Relaxed structures: Ca2CdSb2

Films of Ca2CdSb2 were cut with (001), (010), (100) or (110) faces. Each has the bulk's composition, and bare surfaces. The in-plane lattice was held at the bulk's, and all atoms relaxed.

Ca2CdSb2 (Pnma), relaxed in HSE06:
{"group": "Pnma", "cell": {"a": 7.368, "b": 4.622, "c": 17.645}, "sites": [["Ca", "4c", 0.0392, 0.25, 0.7748], ["Ca", "4c", 0.2175, 0.25, 0.554], ["Cd", "4c", 0.131, 0.25, 0.349], ["Sb", "4c", 0.2436, 0.25, 0.185], ["Sb", "4c", 0.2494, 0.75, 0.429]]}

Ca2CdSb2 (Pnma), relaxed in r2SCAN:
{"group": "Pnma", "cell": {"a": 7.378, "b": 4.614, "c": 17.618}, "sites": [["Ca", "4c", 0.04, 0.25, 0.7749], ["Ca", "4c", 0.2163, 0.25, 0.5537], ["Cd", "4c", 0.1299, 0.25, 0.3482], ["Sb", "4c", 0.2428, 0.25, 0.1846], ["Sb", "4c", 0.2472, 0.75, 0.4288]]}

The (001) surface of Ca2CdSb2 (Pnma), 8.7 Å film, relaxed in HSE06:
10
Lattice="7.3709 0 0 0 4.6218 0 0 0 19.814" pbc="T T F"
Ca 1.335 1.155 6.745
Sb 5.592 1.155 6.676
Cd 6.345 3.466 8.078
Sb 1.891 3.466 8.709
Ca 4.009 1.155 9.394
Ca 0.324 1.155 10.42
Sb 5.577 3.466 11.105
Cd 2.66 3.466 11.736
Sb 1.906 1.155 13.138
Ca 5.02 1.155 13.069

The (001) surface of Ca2CdSb2 (Pnma), 8.7 Å film, relaxed in PBEsol:
10
Lattice="7.137 0 0 0 4.5972 0 0 0 19.814" pbc="T T F"
Sb 5.364 1.149 6.711
Ca 1.348 1.149 6.762
Cd 6.121 3.448 8.109
Sb 1.853 3.448 8.714
Ca 3.878 1.149 9.45
Ca 0.309 1.149 10.364
Sb 5.421 3.448 11.1
Cd 2.553 3.448 11.705
Sb 1.795 1.149 13.103
Ca 4.917 1.149 13.052

The (001) surface of Ca2CdSb2 (Pnma), 8.7 Å film, relaxed in r2SCAN:
10
Lattice="7.375 0 0 0 4.614 0 0 0 19.814" pbc="T T F"
Ca 1.332 1.153 6.748
Sb 5.596 1.153 6.681
Cd 6.353 3.46 8.088
Sb 1.89 3.46 8.711
Ca 4.012 1.153 9.388
Ca 0.325 1.153 10.426
Sb 5.577 3.46 11.103
Cd 2.666 3.46 11.726
Sb 1.908 1.153 13.133
Ca 5.019 1.153 13.066

The (010) surface of Ca2CdSb2 (Pnma), 9.2 Å film, relaxed in HSE06:
40
Lattice="17.6445 0 0 0 7.3709 0 0 0 19.8959" pbc="T T F"
Sb 15.8 2.317 6.189
Sb 10.666 6.002 6.189
Sb 3.106 1.674 6.382
Sb 5.716 5.36 6.382
Cd 5.775 0.77 6.521
Cd 3.048 4.456 6.521
Ca 13.479 0.341 6.731
Ca 12.988 4.027 6.731
Ca 9.811 1.534 6.794
Ca 16.655 5.22 6.794
Ca 0.839 2.01 8.569
Ca 7.983 5.695 8.569
Sb 7.571 1.72 8.709
Ca 4.922 3.283 8.692
Sb 1.251 5.405 8.709
Ca 3.901 6.969 8.692
Sb 12.011 2.02 8.921
Cd 14.992 2.768 8.883
Sb 14.456 5.705 8.921
Cd 11.474 6.453 8.883
Cd 6.17 0.918 11.012
Sb 3.189 1.666 10.975
Cd 2.652 4.603 11.012
Sb 5.633 5.351 10.975
Ca 13.744 0.402 11.204
Sb 16.393 1.966 11.187
Ca 12.723 4.088 11.204
Sb 10.073 5.651 11.187
Ca 9.662 1.676 11.327
Ca 16.805 5.361 11.327
Ca 0.989 2.151 13.102
Ca 7.833 5.836 13.102
Ca 4.656 3.344 13.164
Ca 4.166 7.029 13.164
Cd 14.597 2.915 13.375
Cd 11.87 6.601 13.375
Sb 11.929 2.011 13.514
Sb 14.538 5.697 13.514
Sb 6.978 1.369 13.707
Sb 1.844 5.054 13.707

The (010) surface of Ca2CdSb2 (Pnma), 9.2 Å film, relaxed in r2SCAN:
40
Lattice="17.6185 0 0 0 7.375 0 0 0 19.8959" pbc="T T F"
Sb 15.788 2.316 6.204
Sb 10.639 6.004 6.204
Sb 3.109 1.666 6.391
Sb 5.701 5.353 6.391
Cd 5.773 0.757 6.563
Cd 3.036 4.444 6.563
Ca 13.463 0.344 6.749
Ca 12.965 4.031 6.749
Ca 9.789 1.547 6.786
Ca 16.638 5.235 6.786
Ca 0.828 2.021 8.555
Ca 7.981 5.708 8.555
Sb 7.571 1.713 8.723
Ca 4.926 3.276 8.699
Sb 1.238 5.4 8.723
Ca 3.883 6.964 8.699
Sb 11.985 2.023 8.924
Cd 14.961 2.776 8.884
Sb 14.443 5.711 8.924
Cd 11.466 6.464 8.884
Cd 6.152 0.911 11.012
Sb 3.176 1.664 10.972
Cd 2.657 4.599 11.012
Sb 5.634 5.351 10.972
Ca 13.735 0.411 11.197
Sb 16.38 1.975 11.173
Ca 12.692 4.099 11.197
Sb 10.048 5.662 11.173
Ca 9.637 1.667 11.341
Ca 16.79 5.354 11.341
Ca 0.98 2.14 13.11
Ca 4.654 3.344 13.147
Ca 7.829 5.828 13.11
Ca 4.156 7.031 13.147
Cd 14.582 2.931 13.333
Cd 11.845 6.618 13.333
Sb 11.918 2.022 13.504
Sb 14.51 5.709 13.504
Sb 6.979 1.371 13.692
Sb 1.83 5.059 13.692

The (100) surface of Ca2CdSb2 (Pnma), 10.7 Å film, relaxed in HSE06:
30
Lattice="4.6218 0 0 0 17.6445 0 0 0 23.2431" pbc="T T F"
Ca 1.155 12.676 6.49
Sb 3.466 14.278 7.649
Cd 1.155 2.722 7.666
Sb 1.155 5.636 7.835
Sb 1.155 10.06 8.078
Sb 3.466 1.209 8.211
Ca 1.155 16.717 8.237
Ca 3.466 7.784 8.418
Cd 3.466 11.495 8.905
Ca 3.466 4.162 9.436
Ca 1.155 13.575 10.042
Cd 1.155 6.198 10.72
Sb 1.155 3.337 11.527
Sb 1.155 16.379 11.493
Ca 3.466 1.023 11.618
Ca 1.155 9.845 11.625
Sb 3.466 12.159 11.716
Sb 3.466 7.557 11.75
Cd 3.466 15.02 12.523
Ca 3.466 4.753 13.201
Ca 1.155 12.984 13.807
Cd 1.155 2.672 14.338
Ca 1.155 16.606 14.825
Ca 3.466 7.895 15.006
Sb 1.155 10.032 15.032
Sb 3.466 1.238 15.165
Sb 3.466 14.458 15.408
Sb 1.155 5.456 15.594
Cd 3.466 11.544 15.577
Ca 3.466 3.854 16.753

The (100) surface of Ca2CdSb2 (Pnma), 10.7 Å film, relaxed in PBEsol:
30
Lattice="4.5972 0 0 0 17.3616 0 0 0 23.2431" pbc="T T F"
Ca 1.149 12.465 6.565
Sb 3.448 14.053 7.714
Cd 1.149 2.661 7.842
Sb 1.149 5.56 7.88
Sb 1.149 9.885 8.153
Sb 3.448 1.154 8.329
Ca 1.149 16.436 8.274
Ca 3.448 7.669 8.509
Cd 3.448 11.327 8.948
Ca 3.448 4.125 9.471
Ca 1.149 13.343 10.071
Cd 1.149 6.111 10.741
Sb 1.149 3.278 11.498
Sb 1.149 16.134 11.472
Ca 1.149 9.688 11.581
Ca 3.448 1.007 11.662
Sb 3.448 11.959 11.745
Sb 3.448 7.454 11.771
Cd 3.448 14.792 12.503
Ca 3.448 4.662 13.172
Ca 1.149 12.806 13.772
Cd 1.149 2.647 14.296
Ca 1.149 16.35 14.734
Sb 1.149 9.834 14.914
Ca 3.448 7.755 14.969
Sb 3.448 1.204 15.09
Cd 3.448 11.342 15.401
Sb 3.448 14.241 15.363
Sb 1.149 5.373 15.529
Ca 3.448 3.784 16.678

The (100) surface of Ca2CdSb2 (Pnma), 10.7 Å film, relaxed in r2SCAN:
30
Lattice="4.614 0 0 0 17.6185 0 0 0 23.2431" pbc="T T F"
Ca 1.153 12.656 6.495
Sb 3.46 14.264 7.647
Cd 1.153 2.72 7.691
Sb 1.153 5.63 7.833
Sb 1.153 10.047 8.091
Sb 3.46 1.201 8.212
Ca 1.153 16.69 8.238
Ca 3.46 7.778 8.427
Cd 3.46 11.495 8.899
Ca 3.46 4.154 9.436
Ca 1.153 13.553 10.041
Cd 1.153 6.181 10.714
Sb 1.153 3.328 11.531
Sb 1.153 16.352 11.494
Ca 3.46 1.015 11.624
Ca 1.153 9.824 11.62
Sb 3.46 7.543 11.749
Sb 3.46 12.137 11.712
Cd 3.46 14.99 12.529
Ca 3.46 4.744 13.202
Ca 1.153 12.964 13.807
Cd 1.153 2.686 14.344
Ca 1.153 16.587 14.816
Ca 3.46 7.881 15.005
Sb 1.153 10.01 15.031
Sb 3.46 1.237 15.152
Sb 3.46 14.439 15.41
Sb 1.153 5.455 15.596
Cd 3.46 11.529 15.552
Ca 3.46 3.846 16.748

The (110) surface of Ca2CdSb2 (Pnma), 7.7 Å film, relaxed in HSE06:
40
Lattice="8.6996 0 0 0 17.6445 0 0 0 20.4792" pbc="T T F"
Ca 1.867 15.997 6.412
Sb 4.044 13.958 6.621
Sb 7.618 16.137 6.933
Cd 8.437 6.268 7.333
Cd 2.986 11.557 7.36
Sb 7.617 3.593 7.542
Ca 6.64 13.125 7.706
Sb 2.995 0.817 7.918
Ca 7.485 9.37 8.291
Ca 2.51 7.81 8.418
Ca 1.897 3.693 8.628
Ca 8.496 0.907 8.832
Sb 0.584 11.79 8.815
Cd 5.19 2.629 8.882
Ca 5.248 16.378 8.852
Sb 4.6 9.96 9.199
Cd 0.032 14.789 9.162
Sb 4.304 5.432 9.465
Ca 3.36 13.393 9.887
Sb 2.182 16.489 9.996
Sb 8.546 7.667 10.483
Ca 7.368 4.571 10.593
Sb 6.423 14.254 11.014
Sb 6.127 1.138 11.28
Cd 1.996 5.967 11.318
Ca 5.479 7.556 11.628
Ca 2.231 9.729 11.647
Cd 5.537 11.451 11.597
Sb 1.443 2.968 11.664
Ca 0.13 12.515 11.852
Ca 8.217 16.633 12.061
Ca 3.242 0.548 12.189
Sb 7.732 9.639 12.562
Ca 4.088 4.303 12.774
Sb 3.11 12.415 12.937
Cd 7.741 2.735 13.119
Cd 2.29 15.09 13.146
Sb 3.109 7.315 13.546
Sb 6.683 5.136 13.858
Ca 0.161 7.174 14.068

The (110) surface of Ca2CdSb2 (Pnma), 7.7 Å film, relaxed in PBEsol:
40
Lattice="8.4895 0 0 0 17.3616 0 0 0 20.4792" pbc="T T F"
Ca 1.781 15.668 6.532
Sb 4.07 13.802 6.728
Sb 7.362 15.789 7.086
Sb 7.406 3.526 7.4
Cd 2.868 11.476 7.428
Cd 8.237 6.175 7.479
Sb 2.902 0.813 7.87
Ca 7.348 9.164 8.169
Ca 6.34 12.687 8.172
Ca 1.879 3.704 8.421
Ca 2.469 7.787 8.416
Cd 5.051 2.56 8.782
Ca 8.278 0.941 8.86
Ca 5.076 16.14 8.998
Sb 0.593 11.517 9.072
Sb 4.579 9.907 9.215
Sb 4.3 5.386 9.278
Cd 8.46 14.509 9.328
Ca 3.213 13.179 10.028
Sb 2.085 16.247 10.039
Sb 8.384 7.566 10.44
Ca 7.255 4.498 10.451
Cd 2.008 5.828 11.152
Sb 6.168 14.067 11.201
Sb 5.89 1.226 11.264
Sb 1.385 2.836 11.408
Ca 5.392 7.459 11.482
Ca 2.19 9.622 11.619
Cd 5.417 11.241 11.697
Ca 0.1 12.384 12.058
Ca 7.999 16.467 12.063
Ca 3.121 0.484 12.31
Ca 4.128 4.006 12.307
Sb 7.566 9.494 12.609
Cd 2.231 14.856 13
Cd 7.6 2.795 13.051
Sb 3.062 12.207 13.079
Sb 3.106 7.108 13.393
Sb 6.398 5.121 13.752
Ca 0.198 6.988 13.947

The (110) surface of Ca2CdSb2 (Pnma), 7.7 Å film, relaxed in r2SCAN:
40
Lattice="8.6986 0 0 0 17.6185 0 0 0 20.4792" pbc="T T F"
Ca 1.865 15.988 6.42
Sb 4.024 13.933 6.658
Sb 7.621 16.12 6.962
Cd 8.464 6.262 7.407
Cd 3.008 11.517 7.41
Sb 7.632 3.589 7.53
Ca 6.641 13.115 7.72
Sb 3.003 0.833 7.911
Ca 7.5 9.354 8.279
Ca 2.534 7.784 8.418
Ca 1.915 3.699 8.612
Sb 0.587 11.775 8.835
Ca 8.507 0.919 8.854
Cd 5.201 2.626 8.868
Ca 5.231 16.36 8.86
Sb 4.62 9.926 9.216
Cd 0.031 14.759 9.181
Sb 4.325 5.419 9.469
Ca 3.354 13.374 9.905
Sb 2.168 16.453 10.02
Sb 8.559 7.643 10.459
Ca 7.372 4.564 10.574
Sb 6.401 14.228 11.01
Sb 6.106 1.117 11.263
Cd 1.996 5.95 11.298
Sb 1.44 2.966 11.645
Ca 5.495 7.55 11.619
Ca 2.219 9.728 11.625
Cd 5.525 11.435 11.611
Ca 0.113 12.509 11.867
Ca 8.193 16.593 12.061
Ca 3.226 0.545 12.2
Sb 7.724 9.642 12.568
Ca 4.086 4.306 12.759
Sb 3.095 12.398 12.949
Cd 7.718 2.707 13.069
Cd 2.262 15.072 13.072
Sb 3.105 7.311 13.517
Sb 6.702 5.124 13.821
Ca 0.162 7.179 14.059
